Relaxed structures: Ag2HgGeS2Te2

In Ag2HgGeS2Te2, a fraction x of the S atoms was replaced by O. Every composition used one cell of 8 atoms with 2 of these sites, and the atoms and the lattice relaxed.

Ag2HgGeS2Te2 (C2), relaxed in PBEsol (VASP):
{"group": "C2", "cell": {"a": 13.143, "b": 5.929, "c": 5.96, "beta": 115.24}, "sites": [["Ag", "4c", 0.2471, 0.0102, 0.3117], ["Ge", "2b", 0, 0.9449, 0.5], ["Hg", "2a", 0, 0.4636, 0], ["S", "4c", 0.1114, 0.7483, 0.3683], ["Te", "4c", 0.1389, 0.2071, 0.852]]}

Ag2HgGeS2Te2 (C2), relaxed in HSE06 (VASP):
{"group": "C2", "cell": {"a": 13.496, "b": 5.977, "c": 5.948, "beta": 114.46}, "sites": [["Ag", "4c", 0.2487, 0.0022, 0.3104], ["Ge", "2b", 0, 0.9493, 0.5], ["Hg", "2a", 0, 0.4719, 0], ["S", "4c", 0.1077, 0.7518, 0.3727], ["Te", "4c", 0.1325, 0.2053, 0.8491]]}

Ag2HgGeSOTe2 (P1), relaxed in r2SCAN (VASP) (doubtful: it relaxed to a cell whose proportions differ from the given one's by over 8%):
8
Lattice="6.4887 -2.9116 0.2469 6.5072 2.9484 0.1823 -2.3181 -0.0597 5.0435" pbc="T T T"
Hg 6.543 -0.193 0.296
Te 4.347 -1.762 0.981
Ag 2.297 -0.026 1.823
O 6.852 1.514 2.088
Ge 5.484 2.477 2.653
S 3.67 1.433 3.424
Ag 8.232 0.272 3.52
Te 6.453 -1.785 4.562

Ag2HgGeO2Te2 (C2), relaxed in r2SCAN (VASP):
{"group": "C2", "cell": {"a": 12.932, "b": 5.766, "c": 4.847, "beta": 105.3}, "sites": [["Ag", "4c", 0.2386, 0.5785, 0.6064], ["Ge", "2b", 0, 0.898, 0.5], ["Hg", "2a", 0, 0.4592, 0], ["O", "4c", 0.079, 0.7362, 0.3284], ["Te", "4c", 0.1469, 0.1766, 0.8243]]}

Ag2HgGeO2Te2 (C2), relaxed in HSE06 (VASP):
{"group": "C2", "cell": {"a": 12.983, "b": 5.8, "c": 4.83, "beta": 105.47}, "sites": [["Ag", "4c", 0.2383, 0.5862, 0.6131], ["Ge", "2b", 0, 0.8941, 0.5], ["Hg", "2a", 0, 0.4575, 0], ["O", "4c", 0.0767, 0.7325, 0.328], ["Te", "4c", 0.1443, 0.1754, 0.8184]]}
